Relaxed structures: Al4TaNb3O16

One point defect at a time was put into Al4TaNb3O16: Al vacancy (site 1 of 2); Al vacancy (site 2 of 2); Nb-on-Al antisite (site 2 of 2). The perfect cell has 24 atoms. Its lattice was held, and the atoms relaxed.

A neutral Al vacancy (site 1 of 2) in Al4TaNb3O16 (Immm), 24-atom cell, spin-polarized, relaxed in r2SCAN (VASP):
23
Lattice="-4.5108 0 4.5116 4.5906 0 4.5898 0.0399 5.9752 4.5507" pbc="T T T"
O 1.39 0 1.39
O 3.201 0 3.2
O 0.9 1.428 3.69
Al 0.04 0.001 4.551
Al 0.04 2.869 4.551
O -0.821 1.428 5.411
O 3.665 1.835 5.516
O -0.897 4.135 5.488
O -3.175 2.961 5.847
O 1.377 2.976 5.887
Ta -2.215 1.447 6.807
Nb 2.335 1.506 6.846
Nb -2.215 4.497 6.807
Nb 2.335 4.598 6.846
O -1.298 5.975 7.724
O -1.256 2.961 7.766
O 3.294 2.976 7.804
O -3.534 4.135 8.125
O 1.006 1.835 8.175
O 0.942 4.536 8.239
Al 0.08 3.117 9.101
O -0.782 4.536 9.963
O 1.458 5.975 10.479

A neutral Al vacancy (site 1 of 2) in Al4TaNb3O16 (Immm), 24-atom cell, spin-polarized, relaxed in PBEsol (Quantum ESPRESSO):
23
Lattice="-4.507 0 4.5078 4.5968 0 4.5959 0.0449 5.9509 4.5519" pbc="T T T"
O 0.908 1.43 3.689
Al 0.045 0 4.552
Al 0.045 2.879 4.552
O -0.818 1.43 5.415
O 3.67 1.799 5.523
O -0.888 4.143 5.485
O -3.111 0.004 5.903
O -3.158 2.957 5.857
O 1.392 2.974 5.899
Ta -2.209 1.437 6.806
Nb 2.343 1.503 6.85
Nb -2.209 4.477 6.806
Nb 2.343 4.562 6.85
O -1.306 0.004 7.708
O -1.286 5.949 7.728
O -1.259 2.957 7.755
O 3.295 2.974 7.801
O -3.529 4.143 8.127
O 1.017 1.799 8.176
O 0.952 4.51 8.242
Al 0.09 3.07 9.104
O -0.772 4.51 9.966
O 1.466 5.949 10.48

A neutral Al vacancy (site 2 of 2) in Al4TaNb3O16 (Immm), 24-atom cell, spin-polarized, relaxed in r2SCAN (VASP):
23
Lattice="-4.5108 0 4.5116 4.5906 0 4.5898 0.0399 5.9752 4.5507" pbc="T T T"
O -1.295 0.014 3.217
O 0.953 1.164 3.638
O -0.873 1.164 5.464
O 3.727 1.553 5.453
O -0.895 4.82 5.485
O -3.17 0.018 5.852
O 1.374 0.014 5.885
O -3.134 2.98 5.888
O 1.434 2.987 5.944
Ta -2.215 1.488 6.807
Nb 2.335 1.563 6.846
Nb 2.335 4.379 6.846
Nb -2.215 4.484 6.807
O -1.297 2.98 7.725
O 3.237 2.987 7.747
O -1.261 0.018 7.761
O -3.536 4.82 8.128
O 0.943 1.553 8.238
O 0.944 4.423 8.238
Al 0.08 0.109 9.101
Al 0.08 2.984 9.101
Al 0.08 5.843 9.101
O -0.784 4.423 9.965

A neutral Al vacancy (site 2 of 2) in Al4TaNb3O16 (Immm), 24-atom cell, spin-polarized, relaxed in PBEsol (Quantum ESPRESSO):
23
Lattice="-4.507 0 4.5078 4.5968 0 4.5959 0.0449 5.9509 4.5519" pbc="T T T"
O -1.303 0.003 3.205
O 0.964 1.183 3.632
O -0.875 1.183 5.471
O 3.733 1.541 5.46
O -0.886 4.777 5.483
O -3.157 0.011 5.857
O 1.393 0.003 5.899
O -3.13 2.965 5.885
O 1.442 2.975 5.949
Ta -2.209 1.48 6.806
Nb 2.343 1.557 6.85
Nb 2.343 4.374 6.85
Nb -2.209 4.467 6.806
O -1.287 2.965 7.727
O -1.26 0.011 7.754
O 3.245 2.975 7.751
O -3.532 4.777 8.129
O 0.954 1.541 8.24
O 0.953 4.413 8.24
Al 0.09 0.092 9.104
Al 0.09 2.976 9.104
Al 0.09 5.857 9.104
O -0.774 4.413 9.967

A neutral Nb-on-Al antisite (site 2 of 2) in Al4TaNb3O16 (Immm), 24-atom cell, relaxed in r2SCAN (VASP):
24
Lattice="-4.5108 0 4.5116 4.5906 0 4.5898 0.0399 5.9752 4.5507" pbc="T T T"
O 0.913 1.437 3.678
Nb 0.04 2.966 4.551
O -0.833 1.437 5.424
O -0.823 4.567 5.414
O 3.715 1.504 5.465
O -3.177 2.96 5.845
O -3.145 0.02 5.877
O 1.407 3.019 5.918
Nb 2.335 1.313 6.846
Ta -2.215 1.615 6.807
Nb 2.335 4.543 6.846
Nb -2.215 4.629 6.807
O -1.286 0.02 7.736
O -1.254 2.96 7.768
O 3.263 3.019 7.773
O -1.175 5.967 7.847
O 0.955 1.504 8.226
O 0.96 4.406 8.221
O -3.608 4.567 8.199
Al 0.08 0.102 9.101
Al 0.08 2.96 9.101
Al 0.08 5.815 9.101
O -0.8 4.406 9.981
O 1.334 5.967 10.356

A neutral Nb-on-Al antisite (site 2 of 2) in Al4TaNb3O16 (Immm), 24-atom cell, relaxed in PBEsol (Quantum ESPRESSO):
24
Lattice="-4.507 0 4.5078 4.5968 0 4.5959 0.0449 5.9509 4.5519" pbc="T T T"
O 0.92 1.423 3.677
Nb 0.045 2.952 4.552
O -0.83 1.423 5.427
O -0.819 4.548 5.416
O 3.718 1.505 5.475
O -3.176 2.949 5.838
O -3.139 0.026 5.876
O 1.414 3.004 5.92
Nb 2.343 1.317 6.85
Ta -2.209 1.61 6.806
Nb 2.343 4.529 6.85
Nb -2.209 4.569 6.806
O -1.278 0.026 7.736
O -1.241 2.949 7.773
O 3.273 3.004 7.779
O -1.181 5.939 7.833
O 0.969 1.505 8.225
O 0.971 4.393 8.222
O -3.598 4.548 8.196
Al 0.09 0.101 9.104
Al 0.09 2.955 9.104
Al 0.09 5.803 9.104
O -0.792 4.393 9.985
O 1.36 5.939 10.374
